Relaxed structures: C

Films of C with (0001) faces were cut to different thicknesses. Hydrogen caps every broken bond. The in-plane lattice was held at the bulk's, and all atoms relaxed.

The (0001) surface of C (P63/mmc), 6.2 Å film, hydrogen-capped, relaxed in r2SCAN:
8
Lattice="2.5032 0 0 -1.2516 2.1678 0 0 0 19.9235" pbc="T T F"
H 1.252 0.723 6.537
C 1.252 0.723 7.638
C 0 1.445 8.13
C 0 1.445 9.701
C 1.252 0.723 10.222
C 1.252 0.723 11.794
C 0 1.445 12.286
H 0 1.445 13.387

The (0001) surface of C (P63/mmc), 8.3 Å film, hydrogen-capped, relaxed in r2SCAN:
10
Lattice="2.5032 0 0 -1.2516 2.1678 0 0 0 22.0039" pbc="T T F"
H 1.252 0.723 6.535
C 1.252 0.723 7.636
C 0 1.445 8.128
C 0 1.445 9.699
C 1.252 0.723 10.221
C 1.252 0.723 11.783
C 0 1.445 12.305
C 0 1.445 13.876
C 1.252 0.723 14.368
H 1.252 0.723 15.469

The (0001) surface of C (P63/mmc), 10.4 Å film, hydrogen-capped, relaxed in r2SCAN:
12
Lattice="2.5032 0 0 -1.2516 2.1678 0 0 0 24.0844" pbc="T T F"
H 1.252 0.723 6.532
C 1.252 0.723 7.634
C 0 1.445 8.126
C 0 1.445 9.697
C 1.252 0.723 10.219
C 1.252 0.723 11.781
C 0 1.445 12.304
C 0 1.445 13.866
C 1.252 0.723 14.387
C 1.252 0.723 15.959
C 0 1.445 16.451
H 0 1.445 17.552

The (0001) surface of C (P63/mmc), 12.5 Å film, hydrogen-capped, relaxed in r2SCAN:
14
Lattice="2.5032 0 0 -1.2516 2.1678 0 0 0 26.1648" pbc="T T F"
H 1.252 0.723 6.53
C 1.252 0.723 7.632
C 0 1.445 8.124
C 0 1.445 9.695
C 1.252 0.723 10.217
C 1.252 0.723 11.779
C 0 1.445 12.302
C 0 1.445 13.863
C 1.252 0.723 14.386
C 1.252 0.723 15.948
C 0 1.445 16.47
C 0 1.445 18.041
C 1.252 0.723 18.533
H 1.252 0.723 19.634
